Rb2CoF5 (C2/m)

The starting structure is that of K2FeF5 (C2/m), with Fe replaced by Co, and K replaced by Rb.

Method
VASP relaxed the atoms and the lattice in PBE+U, with PBE PAW potentials (F, Co, Rb_sv), a 520 eV cutoff, Gaussian smearing of 0.05 eV, U = 3.32 eV on Co d and 4×4×4 k-points along the computed cell's own vectors. r2SCAN was run once at that geometry, with no U, from the same starting spins. The spins are collinear and spin–orbit coupling is left out, so no moment has an orbital part. An atom's moment is the part within a sphere round it, so the atoms' moments needn't add up to the cell's. In a test, such moments on V to Ni lay typically 0.2 to 0.4 μB from measured ordered moments. In a test, a search of spin orders like the one below ended with antiparallel spins for three in four known antiferromagnets, and with parallel ones for seven in eight ferromagnets.

Computing times, on virtual CPUs of a shared server
Method | k-points | Work | Runs | Total CPU time
PBE+U (VASP) | 4×4×4 | 1 cell of 16 atoms, relaxed | 12 | 8.3 h
r2SCAN (VASP) | 4×4×4 | 1 cell of 16 atoms, fixed geometry | 1 | 87 min
A total includes any relaxation, mostly from another method's geometry, and further runs for band edges, spin states, other properties or references, whose cells and meshes can differ.

The PBE+U formation energy is against the pure elements, each relaxed by the same method but with no U on Co. It includes the fitted corrections of Wang et al. (2021) that the Materials Project uses: −0.462 eV for each F and −1.638 eV for each Co. In a test on known compounds, such values lay typically 0.05 eV per atom from measured enthalpies, and over 0.18 in one case of ten. It doesn't show whether the crystal is stable against other compounds.

Structure
The crystal is monoclinic (C2/m). Its 16-atom cell in extended XYZ format, in Å:
16
Lattice="6.8256 -2.9967 0.0621 6.8256 2.9967 0.0621 -3.5535 0 6.7418" pbc="T T T"
F 1.636 -1.498 3.402
F 1.636 1.498 3.402
F 10.351 0 4.618
F -0.253 0 2.248
F 6.626 0 4.748
F 3.472 0 2.118
F 1.673 -1.622 6.158
F 1.673 1.622 6.158
F 8.425 1.622 0.708
F 8.425 -1.622 0.708
Co 8.509 0 4.876
Co 1.589 0 1.99
Rb 6.351 0 1.785
Rb 3.747 0 5.081
Rb 10.562 0 1.588
Rb -0.465 0 5.278

Spin moments in μB, in the same order of atoms:
PBE+U: 0.00 0.00 0.16 −0.16 0.14 −0.14 0.12 0.12 −0.12 −0.12 3.23 −3.23 0.00 0.00 0.00 0.00
r2SCAN: 0.00 0.00 0.17 −0.17 0.15 −0.15 0.13 0.13 −0.13 −0.13 3.20 −3.20 0.00 0.00 0.00 0.00

Results
Net spin moment of the 16-atom cell: PBE+U gives 0.00 μB, r2SCAN gives 0.00 μB
Formation energy: PBE+U gives −2.699 eV/atom
Volume: PBE+U gives 17.32 Å³ per atom

In PBE+U the state given has antiparallel spins that cancel, and a gap at the computed k-points. Its spins started with sizes of 4 μB on Co. The crystal was first relaxed from a start with parallel spins, and one other pattern of signs was then tried at that geometry. That lay 46 meV per atom of Co below the first state, so it was relaxed in its turn and is the one given. The first had parallel spins, with a net moment of 8.00 μB for this cell. An order that wasn't tried may lie lower. The same was done from low starting moments on Co, which ended 76 meV per atom higher, with no moment on Co. The relaxation kept the symmetry of the atoms and their starting spins. Any distortions of under 0.02 Å were then averaged out.